HfZrSn2O8 (C222)

HfZrSn2O8 was modelled from HfTi3O8 (C222; itself made from TiO2 by substitution) by replacing 33.3% of the Ti by Zr in an ordered pattern, then replacing Ti by Sn.

Structure relaxed by PBEsol in the program VASP. Also run on that structure: the hybrid HSEsol (VASP). Relaxed separately: the machine-learned potential SevenNet-l3i5+D3(BJ).

Computing times, on virtual CPUs of a shared server
Method | k-points | One run
PBEsol (VASP) | 5×5×4 | 4 min on 2 CPUs
HSEsol (VASP) | 3×3×3 | 13 min on 8 CPUs
SevenNet-l3i5+D3(BJ) | n/a | under 1 s on 1 CPU
One run is the wall time to compute the 12-atom cell from scratch, at fixed geometry with those k-points, plus any analysis of its bands, orbitals and charges, which differs between methods.

data_HfZrSn2O8
_symmetry_space_group_name_H-M 'C222'
_symmetry_Int_Tables_number 21
_cell_length_a 5.597
_cell_length_b 10.717
_cell_length_c 5.597
_cell_angle_alpha 90
_cell_angle_beta 90
_cell_angle_gamma 90
loop_
_atom_site_label
_atom_site_fract_x
_atom_site_fract_y
_atom_site_fract_z
O1 0.251 0.0527 0.7485
O2 0 0.201 0
O3 0 0.3006 0.5
Zr1 0 0 0
Sn1 0.25 0.25 0.7494
Hf1 0 0.5 0.5

Hf has 6 O at 2.05 to 2.14 Å; Zr has 6 O at 2.07 to 2.15 Å; Sn has 6 O at 2.05 to 2.11 Å.

At 0 K, SevenNet-l3i5+D3(BJ) finds no imaginary vibration at the zone centre.

Band gap (eV): PBEsol gives 3.21, HSEsol gives 4.81
Formation energy (eV/atom): PBEsol gives −2.624, SevenNet-l3i5+D3(BJ) gives −2.536
Volume per atom (Å³): PBEsol gives 13.99, SevenNet-l3i5+D3(BJ) gives 14.20
Bulk modulus (GPa): SevenNet-l3i5+D3(BJ) gives 166
Harmonic-mean electron mass (m_e): PBEsol gives 0.465

In PBEsol the gap is indirect; the valence edge is mainly O p; the conduction edge is mainly Sn s, O p and O s.